Orthorhombic GdLuO3 from first principles

The starting structure is Materials Project mp-756424. With the Lu_3 pseudopotential, Lu's bonds to O and F come out up to about 1% shorter than in all-electron runs with the same functional, and volumes up to 4% smaller.

VASP relaxed the atoms and the lattice in PBE+U, with PBE PAW potentials (O, Gd, Lu_3), a 520 eV cutoff, Gaussian smearing of 0.05 eV, U = 6 eV on Gd f and 4×3×4 k-points along the computed cell's own vectors. The spins are collinear and spin–orbit coupling is left out, so no moment has an orbital part. An atom's moment is the part within a sphere round it, so the atoms' moments needn't add up to the cell's. In a test, a search of spin orders like the one below ended with antiparallel spins for three in four known antiferromagnets, and with parallel ones for seven in eight ferromagnets.

Computing times, on virtual CPUs of a shared Intel Xeon server
Method | k-points | Work | Runs | Total CPU time
PBE+U (VASP) | 4×3×4 | 1 cell of 20 atoms, relaxed | 4 | 9.4 h
A total includes any relaxation, mostly from another method's geometry, and further runs for band edges, spin states, other properties or references, whose cells and meshes can differ.

The PBE+U formation energy is against the pure elements, each relaxed by the same method. It includes the fitted corrections of Wang et al. (2021) that the Materials Project uses: −0.687 eV for each O. In a test on known compounds, such values lay typically 0.05 eV per atom from measured enthalpies, and over 0.18 in one case of ten. It doesn't show whether the crystal is stable against other compounds.

The crystal is orthorhombic (Pnma). Its 20-atom cell in fractional coordinates:
a, b, c = 5.916, 8.313, 5.653 Å; α, β, γ = 90°, 90°, 90°
O 0.0661 0.75 0.6378
O 0.1931 0.5735 0.19
O 0.1931 0.9265 0.19
O 0.3069 0.0735 0.69
O 0.3069 0.4265 0.69
O 0.4339 0.25 0.1378
O 0.5661 0.75 0.8622
O 0.6931 0.9265 0.31
O 0.6931 0.5735 0.31
O 0.8069 0.0735 0.81
O 0.8069 0.4265 0.81
O 0.9339 0.25 0.3622
Gd 0.0551 0.25 0.98
Gd 0.4449 0.75 0.48
Gd 0.5551 0.25 0.52
Gd 0.9449 0.75 0.02
Lu 0 0 0.5
Lu 0 0.5 0.5
Lu 0.5 0 0
Lu 0.5 0.5 0

Spin moments in μB, in the same order of atoms:
PBE+U: −0.02 −0.02 −0.02 −0.02 −0.02 −0.02 −0.02 −0.02 −0.02 −0.02 −0.02 −0.02 6.84 6.84 6.84 6.84 0.00 0.00 0.00 0.00

Property | Method and value
Net spin moment of the 20-atom cell | PBE+U gives 28.00 μB
Formation energy | PBE+U gives −3.949 eV/atom
Volume | PBE+U gives 13.90 Å³ per atom

In PBE+U the state given has parallel spins, and a gap at the computed k-points. Its spins started with sizes of 7 μB on Gd. The crystal was first relaxed from a start with parallel spins, and two other patterns of signs were then tried at that geometry. The first state is the one given. The nearest other had antiparallel spins that cancel, and lay within 1 meV per atom of Gd of it, above or below. So small a difference leaves the true order open. The relaxation kept the symmetry of the atoms and their starting spins. Any distortions of under 0.02 Å were then averaged out.